Relaxed structures: TaWCo6

One point defect at a time was put into strained TaWCo6: W-on-Co antisite (next to 8 Co and 4 W); Co vacancy (next to 8 Co and 4 Ta). The perfect cell has 32 atoms. Its lattice was held, and the atoms relaxed.

TaWCo6 (P4/mmm), under -3.6% of biaxial strain in the (001) plane, relaxed in PBEsol (VASP):
{"group": "P4/mmm", "cell": {"a": 3.44, "c": 7.382}, "sites": [["Co", "1c", 0.5, 0.5, 0], ["Co", "1d", 0.5, 0.5, 0.5], ["Co", "4i", 0, 0.5, 0.2445], ["Ta", "1b", 0, 0, 0.5], ["W", "1a", 0, 0, 0]]}

A neutral W-on-Co antisite (next to 8 Co and 4 W) in TaWCo6 (P4/mmm), under -3.6% of biaxial strain in the (001) plane, 32-atom cell, relaxed in PBEsol (VASP):
{"group": "I4/mmm", "cell": {"a": 6.879, "c": 14.765}, "sites": [["Co", "2a", 0, 0, 0], ["Co", "4c", 0, 0.5, 0], ["Co", "4d", 0, 0.5, 0.25], ["Co", "4e", 0, 0, 0.2508], ["Co", "16n", 0, 0.2492, 0.1243], ["Co", "16n", 0, 0.2568, 0.377], ["Ta", "8f", 0.25, 0.25, 0.25], ["W", "2b", 0, 0, 0.5], ["W", "8h", 0.2413, 0.2413, 0]]}

A neutral Co vacancy (next to 8 Co and 4 Ta) in TaWCo6 (P4/mmm), under -3.6% of biaxial strain in the (001) plane, 32-atom cell, spin-polarized, relaxed in PBEsol (VASP):
{"group": "I4/mmm", "cell": {"a": 6.879, "c": 14.765}, "sites": [["Co", "2a", 0, 0, 0], ["Co", "4c", 0, 0.5, 0], ["Co", "4d", 0, 0.5, 0.25], ["Co", "4e", 0, 0, 0.2504], ["Co", "16n", 0, 0.2493, 0.126], ["Co", "16n", 0, 0.2505, 0.3711], ["Ta", "8h", 0.2395, 0.2395, 0.5], ["W", "8f", 0.25, 0.25, 0.25]]}
